Computed properties of Nb3Co3Pt2 (Pmm2)

Nb3Co3Pt2 was modelled from Mo3Co3Pt2 (Pmm2; itself made from Mo3Al by substitution) by replacing Mo by Nb.

The geometry is from PBEsol (420 eV cutoff) under symmetry constraints. Single-point runs followed with the hybrid HSE06. Values from the machine-learned potential MACE-MPA-0 and r2SCAN follow a separate relaxation.

Computing times, on virtual CPUs of a shared AMD EPYC server
Method | k-points | One run
PBEsol | 7×7×7 | 2.3 min on 1 CPU
r2SCAN | 7×7×7 | 1.9 min on 1 CPU
HSE06 | 6×6×6 | 2.4 min on 8 CPUs
MACE-MPA-0 | n/a | under 1 s on 1 CPU
PBEsol+DMFT (w2dynamics) | 8×8×8 | not given
One run is the wall time to compute the 8-atom cell from scratch, at fixed geometry with those k-points, plus any analysis of its bands, orbitals and charges, which differs between methods. DMFT's k-points and times are for primitive cells, which can have fewer atoms, and one run covers its bands and all the iterations of its loop.

HSE06 tends to make a metal's bands too wide and its moments too large, so a GGA is often nearer to measurement. The density of states is a broadened average over interpolated bands, and can be 20% or more from the value at the Fermi level itself. Bulk Nb3Co3Pt2 was computed with parallel spins. At its relaxed geometry under PBEsol, the lower of two antiparallel starts ends within 15 meV per magnetic atom, so the true order is left open. The k-mesh alone can make changes of about 3% in the density of states, so its trend here is hardly resolved.

The crystal is orthorhombic (Pmm2). Its primitive cell in POSCAR format:
Nb3Co3Pt2
1.0
4.8473 0 0
0 4.9549 0
0 0 4.789
Co Nb Pt
3 3 2
Direct
0 0.5 0.7779
0.7523 0 0.5039
0.2477 0 0.5039
0 0.5 0.2808
0.5 0.2475 0.9731
0.5 0.7525 0.9731
0 0 0.0006
0.5 0.5 0.4867

Method | Formation energy (eV/atom) | Spin moment per atom (μB) | Volume per atom (Å³) | Density of states at E_F (states/eV per atom)
PBEsol | −0.196 | 0.37 | 14.38 | 1.01
HSE06 | n/a | 0.74 | n/a | 0.38
MACE-MPA-0 | −0.163 | n/a | 15.01 | n/a
r2SCAN | n/a | 0.67 | n/a | 0.79

It has no band gap in PBEsol, and the states at the Fermi level are mainly Co d and Nb d. It has none in HSE06 either. Dynamical mean-field theory (PBEsol+DMFT in w2dynamics; U = 7.3 eV and J = 0.88 eV on Co d; U = 3 eV and J = 0.48 eV on Nb d) describes the paramagnet at 600 K. Such results depend on U and J. The paramagnet is a metal whose quasiparticles are damped, so its mass enhancement is rough. It has a mass enhancement of 2.2 and unscreened d moments of up to 0.9 μB.

At 0 K, MACE-MPA-0 finds it unstable against strain.